Relaxed structures: Ga5AlN5As

In Ga5AlN5As, every As atom was replaced by P or Sb. Each began in the structure of Ga5AlN5As, and the atoms and the lattice relaxed within its symmetry.

Ga5AlN5As (Cm), relaxed in PBEsol (SIESTA):
{"group": "Cm", "cell": {"a": 12.323, "b": 3.305, "c": 7.973, "beta": 106.31}, "sites": [["Al", "2a", 0.0881, 0, 0.2474], ["As", "2a", 0.2255, 0, 0.0953], ["Ga", "2a", 0.0555, 0, 0.6164], ["Ga", "2a", 0.2264, 0.5, 0.8941], ["Ga", "2a", 0.2791, 0.5, 0.5474], ["Ga", "2a", 0.399, 0, 0.3007], ["Ga", "2a", 0.4519, 0, 0.8926], ["N", "2a", 0.0112, 0.5, 0.1672], ["N", "2a", 0.0675, 0.5, 0.7528], ["N", "2a", 0.1786, 0, 0.49], ["N", "2a", 0.3587, 0.5, 0.8053], ["N", "2a", 0.4087, 0.5, 0.4409]]}

Ga5AlN5P (Cm), relaxed in PBE (VASP):
{"group": "Cm", "cell": {"a": 12.271, "b": 3.317, "c": 7.923, "beta": 106.05}, "sites": [["Al", "2a", 0.0921, 0, 0.2421], ["Ga", "2a", 0.0553, 0, 0.6157], ["Ga", "2a", 0.2251, 0.5, 0.9062], ["Ga", "2a", 0.2785, 0.5, 0.5488], ["Ga", "2a", 0.3971, 0, 0.296], ["Ga", "2a", 0.4503, 0, 0.8921], ["N", "2a", 0.0134, 0.5, 0.1656], ["N", "2a", 0.0676, 0.5, 0.7539], ["N", "2a", 0.1784, 0, 0.4876], ["N", "2a", 0.3563, 0.5, 0.8081], ["N", "2a", 0.4078, 0.5, 0.4389], ["P", "2a", 0.2282, 0, 0.095]]}

Ga5AlN5P (Cm), relaxed in PBEsol (SIESTA):
{"group": "Cm", "cell": {"a": 12.197, "b": 3.296, "c": 7.873, "beta": 106.11}, "sites": [["Al", "2a", 0.0916, 0, 0.2425], ["Ga", "2a", 0.0556, 0, 0.6162], ["Ga", "2a", 0.2256, 0.5, 0.9052], ["Ga", "2a", 0.2788, 0.5, 0.5487], ["Ga", "2a", 0.3968, 0, 0.2959], ["Ga", "2a", 0.4504, 0, 0.8925], ["N", "2a", 0.0124, 0.5, 0.1645], ["N", "2a", 0.0675, 0.5, 0.7542], ["N", "2a", 0.1789, 0, 0.4889], ["N", "2a", 0.3569, 0.5, 0.8079], ["N", "2a", 0.4079, 0.5, 0.4387], ["P", "2a", 0.2276, 0, 0.0946]]}

Ga5AlN5Sb (Cm), unstable to distortion according to a learned potential, relaxed in PBEsol (SIESTA):
{"group": "Cm", "cell": {"a": 11.885, "b": 3.249, "c": 9.434, "beta": 111.73}, "sites": [["Al", "2a", 0.4242, 0.5, 0.7071], ["Ga", "2a", 0.0192, 0.5, 0.1567], ["Ga", "2a", 0.122, 0.5, 0.676], ["Ga", "2a", 0.2185, 0, 0.4424], ["Ga", "2a", 0.2461, 0, 0.12], ["Ga", "2a", 0.4375, 0.5, 0.4016], ["N", "2a", 0.1062, 0, 0.5516], ["N", "2a", 0.1259, 0, 0.2163], ["N", "2a", 0.3159, 0.5, 0.4997], ["N", "2a", 0.4141, 0, 0.28], ["N", "2a", 0.4976, 0, 0.7582], ["Sb", "2a", 0.3228, 0.5, 0.9402]]}
